Relaxed structures: Zr2IrNi3Si4

In Zr2IrNi3Si4, one Zr atom in 8 was replaced by Hf or Ta. All runs used one cell of 40 atoms, in which the atoms and the lattice relaxed.

Zr2IrNi3Si4 (P-4m2), relaxed in PBEsol:
{"group": "P-4m2", "cell": {"a": 3.832, "c": 9.403}, "sites": [["Ir", "1b", 0.5, 0.5, 0], ["Ni", "1a", 0, 0, 0], ["Ni", "2g", 0, 0.5, 0.6231], ["Si", "1c", 0.5, 0.5, 0.5], ["Si", "1d", 0, 0, 0.5], ["Si", "2g", 0, 0.5, 0.8559], ["Zr", "2g", 0, 0.5, 0.2596]]}

Zr2IrNi3Si4 (P-4m2), relaxed in r2SCAN+SOC:
{"group": "P-4m2", "cell": {"a": 3.846, "c": 9.428}, "sites": [["Ir", "1b", 0.5, 0.5, 0], ["Ni", "1a", 0, 0, 0], ["Ni", "2g", 0, 0.5, 0.6227], ["Si", "1c", 0.5, 0.5, 0.5], ["Si", "1d", 0, 0, 0.5], ["Si", "2g", 0, 0.5, 0.8561], ["Zr", "2g", 0, 0.5, 0.2602]]}

Zr2IrNi3Si4 (P-4m2), relaxed in HSE12s:
{"group": "P-4m2", "cell": {"a": 3.812, "c": 9.433}, "sites": [["Ir", "1b", 0.5, 0.5, 0], ["Ni", "1a", 0, 0, 0], ["Ni", "2g", 0, 0.5, 0.6222], ["Si", "1c", 0.5, 0.5, 0.5], ["Si", "1d", 0, 0, 0.5], ["Si", "2g", 0, 0.5, 0.8545], ["Zr", "2g", 0, 0.5, 0.2607]]}

Zr2IrNi3Si4 (P-4m2), relaxed in HSE06:
{"group": "P-4m2", "cell": {"a": 3.838, "c": 9.384}, "sites": [["Ir", "1b", 0.5, 0.5, 0], ["Ni", "1a", 0, 0, 0], ["Ni", "2g", 0, 0.5, 0.6213], ["Si", "1c", 0.5, 0.5, 0.5], ["Si", "1d", 0, 0, 0.5], ["Si", "2g", 0, 0.5, 0.8554], ["Zr", "2g", 0, 0.5, 0.261]]}

Hf substituting for Zr in Zr2IrNi3Si4 (P-4m2), 1 in 8, relaxed in r2SCAN:
40
Lattice="0 7.6782 0 -7.6743 0 0 3.8372 3.8391 9.4521" pbc="T T T"
Ni -3.837 0.003 0.005
Ni 0 0.002 0.001
Ir -5.76 1.92 0.005
Ir -1.914 1.92 0.005
Ni -3.837 3.837 0.005
Ni 0 3.838 0.001
Ir -5.758 5.759 0.004
Ir -1.916 5.759 0.004
Si -5.759 3.838 1.362
Si -1.915 3.838 1.362
Si -5.759 7.68 1.362
Si -1.915 7.68 1.362
Hf 0 1.92 2.442
Zr -3.837 1.92 2.458
Zr -3.837 5.759 2.46
Zr 0 5.759 2.46
Ni -5.763 3.833 3.558
Ni -1.911 3.833 3.558
Ni -5.763 7.685 3.558
Ni -1.911 7.685 3.558
Si -1.911 1.92 4.726
Si 1.911 1.92 4.726
Si -3.837 3.838 4.721
Si 0 3.833 4.729
Si -1.917 5.759 4.721
Si 1.917 5.759 4.721
Si -3.837 7.679 4.721
Si 0 7.684 4.729
Ni -3.837 5.759 5.883
Ni 0 5.759 5.889
Ni -3.837 9.598 5.886
Ni 0 9.598 5.904
Zr -1.919 3.839 6.995
Zr 1.919 3.839 6.995
Zr -1.919 7.679 6.995
Zr 1.919 7.679 6.995
Si -3.837 5.759 8.085
Si 0 5.759 8.093
Si -3.837 9.598 8.089
Si 0 9.598 8.101

Hf substituting for Zr in Zr2IrNi3Si4 (P-4m2), 1 in 8, relaxed in PBEsol:
40
Lattice="0 7.6465 0 -7.6422 0 0 3.8211 3.8232 9.4378" pbc="T T T"
Ni -3.821 0.003 0.004
Ni 0 0.001 0.001
Ir -5.736 1.912 0.005
Ir -1.906 1.912 0.005
Ni -3.821 3.821 0.004
Ni 0 3.822 0.001
Ir -5.734 5.735 0.003
Ir -1.908 5.735 0.003
Si -5.734 3.823 1.362
Si -1.908 3.823 1.362
Si -5.734 7.647 1.362
Si -1.908 7.647 1.362
Zr -3.821 1.912 2.446
Hf 0 1.912 2.428
Zr -3.821 5.735 2.448
Zr 0 5.735 2.447
Ni -5.739 3.817 3.547
Ni -1.903 3.817 3.547
Ni -5.739 7.653 3.547
Ni -1.903 7.653 3.547
Si -1.904 1.912 4.72
Si 1.904 1.912 4.72
Si -3.821 3.822 4.713
Si 0 3.818 4.723
Si -1.908 5.735 4.714
Si 1.908 5.735 4.714
Si -3.821 7.648 4.713
Si 0 7.652 4.723
Ni -3.821 5.735 5.88
Ni 0 5.735 5.888
Ni -3.821 9.558 5.884
Ni 0 9.558 5.902
Zr -1.911 3.823 6.993
Zr 1.911 3.823 6.993
Zr -1.911 7.647 6.993
Zr 1.911 7.647 6.993
Si -3.821 5.735 8.07
Si 0 5.735 8.079
Si -3.821 9.558 8.074
Si 0 9.558 8.086

Hf substituting for Zr in Zr2IrNi3Si4 (P-4m2), 1 in 8, relaxed in HSE06:
40
Lattice="0 7.6715 0 -7.6675 0 0 3.8338 3.8358 9.3892" pbc="T T T"
Ni -3.834 0.002 0.003
Ni 0 0.001 0.001
Ir -5.755 1.918 0.005
Ir -1.913 1.918 0.005
Ni -3.834 3.834 0.003
Ni 0 3.835 0.001
Ir -5.752 5.754 0.003
Ir -1.915 5.754 0.003
Si -5.751 3.836 1.359
Si -1.916 3.836 1.359
Si -5.751 7.671 1.359
Si -1.916 7.671 1.359
Hf 0 1.918 2.433
Zr -3.834 1.918 2.451
Zr -3.834 5.754 2.452
Zr 0 5.754 2.452
Ni -5.757 3.831 3.552
Ni -1.911 3.831 3.552
Ni -5.757 7.677 3.552
Ni -1.911 7.677 3.552
Si -1.911 1.918 4.695
Si 1.911 1.918 4.695
Si -3.834 3.835 4.69
Si 0 3.831 4.698
Si -1.915 5.754 4.691
Si 1.915 5.754 4.691
Si -3.834 7.672 4.69
Si 0 7.676 4.698
Ni -3.834 5.754 5.828
Ni 0 5.754 5.834
Ni -3.834 9.589 5.83
Ni 0 9.589 5.846
Zr -1.918 3.836 6.94
Zr 1.918 3.836 6.94
Zr -1.918 7.672 6.94
Zr 1.918 7.672 6.94
Si -3.834 5.754 8.025
Si 0 5.754 8.032
Si -3.834 9.589 8.028
Si 0 9.589 8.038

Ta substituting for Zr in Zr2IrNi3Si4 (P-4m2), 1 in 8, relaxed in r2SCAN (doubtful: the result may have an error that comes from the set-up or the analysis):
40
Lattice="0 7.541 0 -7.5514 0 0 3.7757 3.7705 9.719" pbc="T T T"
Ni -3.776 3.762 0.031
Ir -5.672 5.656 0.031
Ir -1.88 5.656 0.031
Ni -3.776 7.55 0.031
Si -5.69 3.749 1.41
Si -1.862 3.749 1.41
Si -5.69 7.562 1.41
Si -1.862 7.562 1.41
Ta 0 1.885 2.388
Zr -3.776 1.885 2.468
Zr -3.776 5.656 2.501
Zr 0 5.656 2.499
Ni -5.69 3.737 3.6
Ni -1.862 3.737 3.6
Ni -5.69 7.575 3.6
Ni -1.862 7.575 3.6
Si -3.776 3.753 4.836
Si -5.673 5.656 4.832
Si -1.878 5.656 4.832
Si -3.776 7.559 4.836
Si 0 3.736 4.866
Si 0 7.576 4.866
Si -1.863 9.426 4.877
Si 1.863 9.426 4.877
Ni -3.776 5.656 6.062
Ni 0 5.656 6.099
Ni -3.776 9.426 6.124
Ni 0 9.426 6.185
Zr -1.879 3.762 7.239
Zr 1.879 3.762 7.239
Zr -1.879 7.55 7.239
Zr 1.879 7.55 7.239
Si -3.776 5.656 8.275
Si 0 5.656 8.315
Si -3.776 9.426 8.33
Si 0 9.426 8.369
Ni -3.776 3.784 9.711
Ir -1.904 5.656 9.703
Ir 1.904 5.656 9.703
Ni -3.776 7.528 9.711

Ta substituting for Zr in Zr2IrNi3Si4 (P-4m2), 1 in 8, relaxed in PBEsol (doubtful: the result may have an error that comes from the set-up or the analysis):
40
Lattice="0 7.5294 0 -7.5388 0 0 3.7694 3.7647 9.658" pbc="T T T"
Ni -3.769 3.757 0.029
Ir -5.662 5.647 0.028
Ir -1.877 5.647 0.028
Ni -3.769 7.537 0.029
Si -5.678 3.745 1.402
Si -1.861 3.745 1.402
Si -5.678 7.549 1.402
Si -1.861 7.549 1.402
Ta 0 1.882 2.4
Zr -3.769 1.882 2.455
Zr -3.769 5.647 2.488
Zr 0 5.647 2.482
Ni -5.678 3.734 3.58
Ni -1.861 3.734 3.58
Ni -5.678 7.56 3.58
Ni -1.861 7.56 3.58
Si -3.769 3.748 4.806
Si 0 3.734 4.835
Si -1.874 5.647 4.803
Si 1.874 5.647 4.803
Si -3.769 7.546 4.806
Si 0 7.56 4.835
Si -1.862 9.412 4.845
Si 1.862 9.412 4.845
Ni -3.769 5.647 6.023
Ni 0 5.647 6.061
Ni -3.769 9.412 6.082
Ni 0 9.412 6.139
Zr -1.877 3.757 7.189
Zr 1.877 3.757 7.189
Zr -1.877 7.537 7.189
Zr 1.877 7.537 7.189
Si -3.769 5.647 8.221
Si 0 5.647 8.263
Si -3.769 9.412 8.274
Si 0 9.412 8.31
Ir -1.9 5.647 9.643
Ir 1.9 5.647 9.643
Ni -3.769 3.777 9.65
Ni -3.769 7.517 9.65

Ta substituting for Zr in Zr2IrNi3Si4 (P-4m2), 1 in 8, relaxed in r2SCAN+SOC (doubtful: the result may have an error that comes from the set-up or the analysis):
40
Lattice="0 7.5313 0 -7.541 0 0 3.7705 3.7657 9.7431" pbc="T T T"
Ni -3.771 3.757 0.03
Ir -5.663 5.648 0.031
Ir -1.878 5.648 0.031
Ni -3.771 7.54 0.03
Si -5.681 3.745 1.414
Si -1.86 3.745 1.414
Si -5.681 7.552 1.414
Si -1.86 7.552 1.414
Ta 0 1.883 2.376
Zr -3.771 1.883 2.467
Zr -3.771 5.648 2.502
Zr 0 5.648 2.497
Ni -5.683 3.73 3.604
Ni -1.858 3.73 3.604
Ni -5.683 7.567 3.604
Ni -1.858 7.567 3.604
Si -3.771 3.747 4.848
Si -1.875 5.648 4.844
Si 1.875 5.648 4.844
Si -3.771 7.55 4.848
Si 0 3.733 4.879
Si 0 7.564 4.879
Si -1.862 9.414 4.89
Si 1.862 9.414 4.89
Ni -3.771 5.648 6.081
Ni 0 5.648 6.12
Ni -3.771 9.414 6.145
Ni 0 9.414 6.202
Zr -1.877 3.758 7.266
Zr 1.877 3.758 7.266
Zr -1.877 7.539 7.266
Zr 1.877 7.539 7.266
Si -3.771 5.648 8.294
Si 0 5.648 8.336
Si -3.771 9.414 8.351
Si 0 9.414 8.387
Ni -3.771 3.778 9.735
Ir -1.901 5.648 9.727
Ir 1.901 5.648 9.727
Ni -3.771 7.519 9.735

Ta substituting for Zr in Zr2IrNi3Si4 (P-4m2), 1 in 8, relaxed in HSE12s (doubtful: the result may have an error that comes from the set-up or the analysis):
40
Lattice="0 7.4909 0 -7.5024 0 0 3.7512 3.7454 9.6914" pbc="T T T"
Ni -3.751 3.738 0.032
Ir -5.633 5.618 0.032
Ir -1.869 5.618 0.032
Ni -3.751 7.498 0.032
Si -5.657 3.723 1.413
Si -1.846 3.723 1.413
Si -5.657 7.514 1.413
Si -1.846 7.514 1.413
Ta 0 1.873 2.414
Zr -3.751 1.873 2.463
Zr -3.751 5.618 2.5
Zr 0 5.618 2.5
Ni -5.651 3.711 3.593
Ni -1.852 3.711 3.593
Ni -5.651 7.525 3.593
Ni -1.852 7.525 3.593
Si -3.751 3.727 4.823
Si 0 3.709 4.848
Si -5.635 5.618 4.818
Si -1.868 5.618 4.818
Si -3.751 7.509 4.823
Si 0 7.528 4.848
Si -1.852 9.364 4.863
Si 1.852 9.364 4.863
Ni -3.751 5.618 6.043
Ni 0 5.618 6.074
Ni -3.751 9.364 6.109
Ni 0 9.364 6.167
Zr -1.866 3.735 7.207
Zr 1.866 3.735 7.207
Zr -1.866 7.501 7.207
Zr 1.866 7.501 7.207
Si -3.751 5.618 8.245
Si 0 5.618 8.284
Si -3.751 9.364 8.303
Si 0 9.364 8.338
Ni -3.751 3.756 9.679
Ir -1.891 5.618 9.673
Ir 1.891 5.618 9.673
Ni -3.751 7.48 9.679

Ta substituting for Zr in Zr2IrNi3Si4 (P-4m2), 1 in 8, relaxed in HSE06 (doubtful: the result may have an error that comes from the set-up or the analysis):
40
Lattice="0 7.503 0 -7.5147 0 0 3.7573 3.7515 9.7318" pbc="T T T"
Ni -3.757 3.744 0.032
Ir -5.642 5.627 0.033
Ir -1.873 5.627 0.033
Ni -3.757 7.511 0.032
Si -5.664 3.729 1.418
Si -1.851 3.729 1.418
Si -5.664 7.526 1.418
Si -1.851 7.526 1.418
Ta 0 1.876 2.402
Zr -3.757 1.876 2.466
Zr -3.757 5.627 2.507
Zr 0 5.627 2.501
Ni -5.662 3.715 3.603
Ni -1.853 3.715 3.603
Ni -5.662 7.539 3.603
Ni -1.853 7.539 3.603
Si -3.757 3.73 4.842
Si -5.646 5.627 4.836
Si -1.868 5.627 4.836
Si -3.757 7.524 4.842
Si 0 3.716 4.871
Si 0 7.539 4.871
Si -1.856 9.379 4.887
Si 1.856 9.379 4.887
Ni -3.757 5.627 6.069
Ni 0 5.627 6.107
Ni -3.757 9.379 6.142
Ni 0 9.379 6.198
Zr -1.869 3.741 7.246
Zr 1.869 3.741 7.246
Zr -1.869 7.513 7.246
Zr 1.869 7.513 7.246
Si -3.757 5.627 8.278
Si 0 5.627 8.319
Si -3.757 9.379 8.34
Si 0 9.379 8.373
Ni -3.757 3.763 9.721
Ir -1.894 5.627 9.712
Ir 1.894 5.627 9.712
Ni -3.757 7.491 9.721
